Relaxed structures: VW3CN3

Shear strain was applied to VW3CN3 between [11-20] and [1-100]. The strain is the decrease of the right angle between them, in hundredths of a radian. Only the atoms relaxed in the strained cells.

VW3CN3 (P3m1), +0.75% shear strain between [11-20] and [1-100], relaxed in PBEsol (VASP):
8
Lattice="1.4304 2.4669 0 1.412 -2.4563 0 0 0 -11.1867" pbc="T T T"
W 0.001 0 -9.859
N 1.423 0.826 -8.435
W 0 0 -6.993
N 1.423 0.826 -5.564
W 0.001 0 -4.115
C 1.423 0.826 -2.733
V 0.001 0 -1.4
N 1.424 0.826 -0.055

VW3CN3 (P3m1), +1.5% shear strain between [11-20] and [1-100], relaxed in PBEsol (VASP):
8
Lattice="1.4397 2.4723 0 1.4027 -2.4509 0 0 0 -11.1867" pbc="T T T"
W 0.002 0 -9.859
N 1.424 0.831 -8.436
W 0.001 0 -6.993
N 1.425 0.831 -5.564
W 0.003 0 -4.115
C 1.425 0.831 -2.733
V 0.002 0 -1.4
N 1.427 0.831 -0.055

VW3CN3 (P3m1), +2.25% shear strain between [11-20] and [1-100], relaxed in PBEsol (VASP):
8
Lattice="1.4489 2.4776 0 1.3935 -2.4456 0 0 0 -11.1867" pbc="T T T"
W 0.004 0 -9.859
N 1.426 0.837 -8.436
W 0.001 0 -6.993
N 1.427 0.837 -5.564
W 0.004 0 -4.115
C 1.427 0.837 -2.732
V 0.002 0 -1.4
N 1.43 0.837 -0.055
